Relaxed structures: Ga6N4PAs

In Ga6N4PAs, every Ga atom was replaced by Al or In. Each began in the structure of Ga6N4PAs, and the atoms and the lattice relaxed within its symmetry.

Ga6N4PAs (P3m1), relaxed in PBEsol (VASP):
{"group": "P3m1", "cell": {"a": 3.409, "c": 17.042}, "sites": [["As", "1b", "1/3", "2/3", 0.6366], ["Ga", "1a", 0, 0, 0.0023], ["Ga", "1a", 0, 0, 0.2967], ["Ga", "1a", 0, 0, 0.7078], ["Ga", "1b", "1/3", "2/3", 0.1494], ["Ga", "1b", "1/3", "2/3", 0.4952], ["Ga", "1b", "1/3", "2/3", 0.8547], ["N", "1a", 0, 0, 0.117], ["N", "1a", 0, 0, 0.8213], ["N", "1b", "1/3", "2/3", 0.2644], ["N", "1b", "1/3", "2/3", 0.9692], ["P", "1a", 0, 0, 0.4355]]}

Ga6N4PAs (P3m1), relaxed in N12 (VASP):
{"group": "P3m1", "cell": {"a": 3.396, "c": 16.987}, "sites": [["As", "1b", "1/3", "2/3", 0.6362], ["Ga", "1a", 0, 0, 0.0029], ["Ga", "1a", 0, 0, 0.2969], ["Ga", "1a", 0, 0, 0.7073], ["Ga", "1b", "1/3", "2/3", 0.1494], ["Ga", "1b", "1/3", "2/3", 0.4949], ["Ga", "1b", "1/3", "2/3", 0.8551], ["N", "1a", 0, 0, 0.1172], ["N", "1a", 0, 0, 0.8211], ["N", "1b", "1/3", "2/3", 0.2642], ["N", "1b", "1/3", "2/3", 0.9696], ["P", "1a", 0, 0, 0.4353]]}

Ga6N4PAs (P3m1), relaxed in optB88-vdW (SIESTA):
{"group": "P3m1", "cell": {"a": 3.48, "c": 17.358}, "sites": [["As", "1b", "1/3", "2/3", 0.6369], ["Ga", "1a", 0, 0, 0.0024], ["Ga", "1a", 0, 0, 0.2968], ["Ga", "1a", 0, 0, 0.7072], ["Ga", "1b", "1/3", "2/3", 0.1495], ["Ga", "1b", "1/3", "2/3", 0.4948], ["Ga", "1b", "1/3", "2/3", 0.8549], ["N", "1a", 0, 0, 0.117], ["N", "1a", 0, 0, 0.8209], ["N", "1b", "1/3", "2/3", 0.2644], ["N", "1b", "1/3", "2/3", 0.9691], ["P", "1a", 0, 0, 0.4361]]}

Al6N4PAs (P3m1), relaxed in PBEsol (VASP):
{"group": "P3m1", "cell": {"a": 3.341, "c": 16.753}, "sites": [["Al", "1a", 0, 0, 0.0022], ["Al", "1a", 0, 0, 0.2866], ["Al", "1a", 0, 0, 0.7169], ["Al", "1b", "1/3", "2/3", 0.1445], ["Al", "1b", "1/3", "2/3", 0.4948], ["Al", "1b", "1/3", "2/3", 0.8596], ["As", "1b", "1/3", "2/3", 0.6404], ["N", "1a", 0, 0, 0.1154], ["N", "1a", 0, 0, 0.8301], ["N", "1b", "1/3", "2/3", 0.2578], ["N", "1b", "1/3", "2/3", 0.9729], ["P", "1a", 0, 0, 0.4287]]}

Al6N4PAs (P3m1), relaxed in optB88-vdW (SIESTA):
{"group": "P3m1", "cell": {"a": 3.391, "c": 16.914}, "sites": [["Al", "1a", 0, 0, 0.0023], ["Al", "1a", 0, 0, 0.2887], ["Al", "1a", 0, 0, 0.7149], ["Al", "1b", "1/3", "2/3", 0.1454], ["Al", "1b", "1/3", "2/3", 0.4943], ["Al", "1b", "1/3", "2/3", 0.8588], ["As", "1b", "1/3", "2/3", 0.6404], ["N", "1a", 0, 0, 0.1155], ["N", "1a", 0, 0, 0.8283], ["N", "1b", "1/3", "2/3", 0.2587], ["N", "1b", "1/3", "2/3", 0.972], ["P", "1a", 0, 0, 0.4305]]}

In6N4PAs (P3m1), relaxed in PBEsol (VASP):
{"group": "P3m1", "cell": {"a": 3.726, "c": 18.681}, "sites": [["As", "1b", "1/3", "2/3", 0.6347], ["In", "1a", 0, 0, 0.0024], ["In", "1a", 0, 0, 0.2955], ["In", "1a", 0, 0, 0.7075], ["In", "1b", "1/3", "2/3", 0.1487], ["In", "1b", "1/3", "2/3", 0.495], ["In", "1b", "1/3", "2/3", 0.8552], ["N", "1a", 0, 0, 0.1188], ["N", "1a", 0, 0, 0.8218], ["N", "1b", "1/3", "2/3", 0.2654], ["N", "1b", "1/3", "2/3", 0.9709], ["P", "1a", 0, 0, 0.4341]]}

In6N4PAs (P3m1), relaxed in N12 (VASP):
{"group": "P3m1", "cell": {"a": 3.721, "c": 18.609}, "sites": [["As", "1b", "1/3", "2/3", 0.6343], ["In", "1a", 0, 0, 0.0026], ["In", "1a", 0, 0, 0.2971], ["In", "1a", 0, 0, 0.7064], ["In", "1b", "1/3", "2/3", 0.1494], ["In", "1b", "1/3", "2/3", 0.4941], ["In", "1b", "1/3", "2/3", 0.8547], ["N", "1a", 0, 0, 0.119], ["N", "1a", 0, 0, 0.821], ["N", "1b", "1/3", "2/3", 0.2661], ["N", "1b", "1/3", "2/3", 0.9706], ["P", "1a", 0, 0, 0.4348]]}

In6N4PAs (P3m1), relaxed in optB88-vdW (SIESTA):
{"group": "P3m1", "cell": {"a": 3.815, "c": 19.024}, "sites": [["As", "1b", "1/3", "2/3", 0.6351], ["In", "1a", 0, 0, 0.0023], ["In", "1a", 0, 0, 0.2964], ["In", "1a", 0, 0, 0.7063], ["In", "1b", "1/3", "2/3", 0.149], ["In", "1b", "1/3", "2/3", 0.4948], ["In", "1b", "1/3", "2/3", 0.8547], ["N", "1a", 0, 0, 0.1188], ["N", "1a", 0, 0, 0.8211], ["N", "1b", "1/3", "2/3", 0.2659], ["N", "1b", "1/3", "2/3", 0.9705], ["P", "1a", 0, 0, 0.4352]]}

Al6N4PAs (P3m1), held on the lattice of Ga6N4PAs, relaxed in r2SCAN (VASP):
{"group": "P3m1", "cell": {"a": 3.421, "c": 17.051}, "sites": [["Al", "1a", 0, 0, 0.0026], ["Al", "1a", 0, 0, 0.2888], ["Al", "1a", 0, 0, 0.7147], ["Al", "1b", "1/3", "2/3", 0.1457], ["Al", "1b", "1/3", "2/3", 0.494], ["Al", "1b", "1/3", "2/3", 0.859], ["As", "1b", "1/3", "2/3", 0.6418], ["N", "1a", 0, 0, 0.1148], ["N", "1a", 0, 0, 0.8274], ["N", "1b", "1/3", "2/3", 0.2581], ["N", "1b", "1/3", "2/3", 0.9713], ["P", "1a", 0, 0, 0.4318]]}

Al6N4PAs (P3m1), held on the lattice of Ga6N4PAs, relaxed in PBEsol (VASP):
{"group": "P3m1", "cell": {"a": 3.402, "c": 17.11}, "sites": [["Al", "1a", 0, 0, 0.0026], ["Al", "1a", 0, 0, 0.2875], ["Al", "1a", 0, 0, 0.7165], ["Al", "1b", "1/3", "2/3", 0.1451], ["Al", "1b", "1/3", "2/3", 0.4939], ["Al", "1b", "1/3", "2/3", 0.8598], ["As", "1b", "1/3", "2/3", 0.6414], ["N", "1a", 0, 0, 0.1149], ["N", "1a", 0, 0, 0.8289], ["N", "1b", "1/3", "2/3", 0.2575], ["N", "1b", "1/3", "2/3", 0.972], ["P", "1a", 0, 0, 0.4301]]}

Al6N4PAs (P3m1), held on the lattice of Ga6N4PAs, relaxed in N12 (VASP):
{"group": "P3m1", "cell": {"a": 3.388, "c": 17.04}, "sites": [["Al", "1a", 0, 0, 0.0027], ["Al", "1a", 0, 0, 0.2864], ["Al", "1a", 0, 0, 0.7186], ["Al", "1b", "1/3", "2/3", 0.1444], ["Al", "1b", "1/3", "2/3", 0.4925], ["Al", "1b", "1/3", "2/3", 0.8603], ["As", "1b", "1/3", "2/3", 0.6423], ["N", "1a", 0, 0, 0.1144], ["N", "1a", 0, 0, 0.8305], ["N", "1b", "1/3", "2/3", 0.2564], ["N", "1b", "1/3", "2/3", 0.9723], ["P", "1a", 0, 0, 0.4293]]}

Al6N4PAs (P3m1), held on the lattice of Ga6N4PAs, relaxed in optB88-vdW (SIESTA):
{"group": "P3m1", "cell": {"a": 3.477, "c": 17.391}, "sites": [["Al", "1a", 0, 0, 0.0027], ["Al", "1a", 0, 0, 0.2893], ["Al", "1a", 0, 0, 0.7146], ["Al", "1b", "1/3", "2/3", 0.1459], ["Al", "1b", "1/3", "2/3", 0.4937], ["Al", "1b", "1/3", "2/3", 0.8592], ["As", "1b", "1/3", "2/3", 0.6418], ["N", "1a", 0, 0, 0.1147], ["N", "1a", 0, 0, 0.827], ["N", "1b", "1/3", "2/3", 0.2581], ["N", "1b", "1/3", "2/3", 0.9711], ["P", "1a", 0, 0, 0.4319]]}
